Relaxed structures: GeSi8C

In GeSi8C, every Si atom was replaced by Sn or Pb. Each began in the structure of GeSi8C, and the atoms and the lattice relaxed within its symmetry.

GeSi8C (R3m), relaxed in vdW-DF3-opt2 (Quantum ESPRESSO):
{"group": "R3m", "cell": {"a": 3.739, "c": 46.108}, "sites": [["C", "3a", 0, 0, 0.6512], ["Ge", "3a", 0, 0, 0.4486], ["Si", "3a", 0, 0, 0.0449], ["Si", "3a", 0, 0, 0.0959], ["Si", "3a", 0, 0, 0.2548], ["Si", "3a", 0, 0, 0.3058], ["Si", "3a", 0, 0, 0.5006], ["Si", "3a", 0, 0, 0.6928], ["Si", "3a", 0, 0, 0.8521], ["Si", "3a", 0, 0, 0.9033]]}

GeSi8C (R3m), relaxed in r2SCAN+rVV10 (our DFT code):
{"group": "R3m", "cell": {"a": 3.721, "c": 45.871}, "sites": [["C", "3a", 0, 0, 0.6512], ["Ge", "3a", 0, 0, 0.4486], ["Si", "3a", 0, 0, 0.045], ["Si", "3a", 0, 0, 0.0959], ["Si", "3a", 0, 0, 0.2548], ["Si", "3a", 0, 0, 0.3057], ["Si", "3a", 0, 0, 0.5006], ["Si", "3a", 0, 0, 0.6928], ["Si", "3a", 0, 0, 0.8521], ["Si", "3a", 0, 0, 0.9033]]}

GeSi8C (R3m), relaxed in HSE12 (our DFT code):
{"group": "R3m", "cell": {"a": 3.715, "c": 45.857}, "sites": [["C", "3a", 0, 0, 0.3488], ["Ge", "3a", 0, 0, 0.5514], ["Si", "3a", 0, 0, 0.0967], ["Si", "3a", 0, 0, 0.1479], ["Si", "3a", 0, 0, 0.3072], ["Si", "3a", 0, 0, 0.4994], ["Si", "3a", 0, 0, 0.6942], ["Si", "3a", 0, 0, 0.7452], ["Si", "3a", 0, 0, 0.9041], ["Si", "3a", 0, 0, 0.9551]]}

GeSn8C (R3m), relaxed in r2SCAN+rVV10 (our DFT code):
{"group": "R3m", "cell": {"a": 4.354, "c": 54.307}, "sites": [["C", "3a", 0, 0, 0.3486], ["Ge", "3a", 0, 0, 0.552], ["Sn", "3a", 0, 0, 0.0979], ["Sn", "3a", 0, 0, 0.1495], ["Sn", "3a", 0, 0, 0.3083], ["Sn", "3a", 0, 0, 0.5036], ["Sn", "3a", 0, 0, 0.6914], ["Sn", "3a", 0, 0, 0.7438], ["Sn", "3a", 0, 0, 0.9016], ["Sn", "3a", 0, 0, 0.9533]]}

GeSn8C (R3m), relaxed in HSE06 (our DFT code):
{"group": "R3m", "cell": {"a": 4.374, "c": 54.266}, "sites": [["C", "3a", 0, 0, 0.6516], ["Ge", "3a", 0, 0, 0.448], ["Sn", "3a", 0, 0, 0.0465], ["Sn", "3a", 0, 0, 0.0984], ["Sn", "3a", 0, 0, 0.2559], ["Sn", "3a", 0, 0, 0.3085], ["Sn", "3a", 0, 0, 0.4967], ["Sn", "3a", 0, 0, 0.6919], ["Sn", "3a", 0, 0, 0.8504], ["Sn", "3a", 0, 0, 0.9022]]}

GePb8C (R3m), unstable to distortion according to a learned potential, relaxed in vdW-DF3-opt2 (Quantum ESPRESSO):
{"group": "R3m", "cell": {"a": 4.51, "c": 60.247}, "sites": [["C", "3a", 0, 0, 0.6519], ["Ge", "3a", 0, 0, 0.4478], ["Pb", "3a", 0, 0, 0.0483], ["Pb", "3a", 0, 0, 0.0989], ["Pb", "3a", 0, 0, 0.2585], ["Pb", "3a", 0, 0, 0.3103], ["Pb", "3a", 0, 0, 0.4933], ["Pb", "3a", 0, 0, 0.6895], ["Pb", "3a", 0, 0, 0.8507], ["Pb", "3a", 0, 0, 0.9009]]}

GePb8C (R3m), unstable to distortion according to a learned potential, relaxed in r2SCAN+rVV10 (our DFT code):
{"group": "R3m", "cell": {"a": 4.5, "c": 58.599}, "sites": [["C", "3a", 0, 0, 0.6516], ["Ge", "3a", 0, 0, 0.4478], ["Pb", "3a", 0, 0, 0.048], ["Pb", "3a", 0, 0, 0.099], ["Pb", "3a", 0, 0, 0.2578], ["Pb", "3a", 0, 0, 0.31], ["Pb", "3a", 0, 0, 0.4941], ["Pb", "3a", 0, 0, 0.69], ["Pb", "3a", 0, 0, 0.8506], ["Pb", "3a", 0, 0, 0.9011]]}

GePb8C (R3m), unstable to distortion according to a learned potential, relaxed in HSE06 (our DFT code):
{"group": "R3m", "cell": {"a": 4.539, "c": 58.594}, "sites": [["C", "3a", 0, 0, 0.6519], ["Ge", "3a", 0, 0, 0.448], ["Pb", "3a", 0, 0, 0.048], ["Pb", "3a", 0, 0, 0.0993], ["Pb", "3a", 0, 0, 0.2571], ["Pb", "3a", 0, 0, 0.3096], ["Pb", "3a", 0, 0, 0.4946], ["Pb", "3a", 0, 0, 0.69], ["Pb", "3a", 0, 0, 0.8504], ["Pb", "3a", 0, 0, 0.9011]]}

GePb8C (R3m), unstable to distortion according to a learned potential, relaxed in HSE12 (our DFT code):
{"group": "R3m", "cell": {"a": 4.528, "c": 58.305}, "sites": [["C", "3a", 0, 0, 0.6519], ["Ge", "3a", 0, 0, 0.448], ["Pb", "3a", 0, 0, 0.048], ["Pb", "3a", 0, 0, 0.0994], ["Pb", "3a", 0, 0, 0.257], ["Pb", "3a", 0, 0, 0.3095], ["Pb", "3a", 0, 0, 0.4946], ["Pb", "3a", 0, 0, 0.69], ["Pb", "3a", 0, 0, 0.8504], ["Pb", "3a", 0, 0, 0.9011]]}
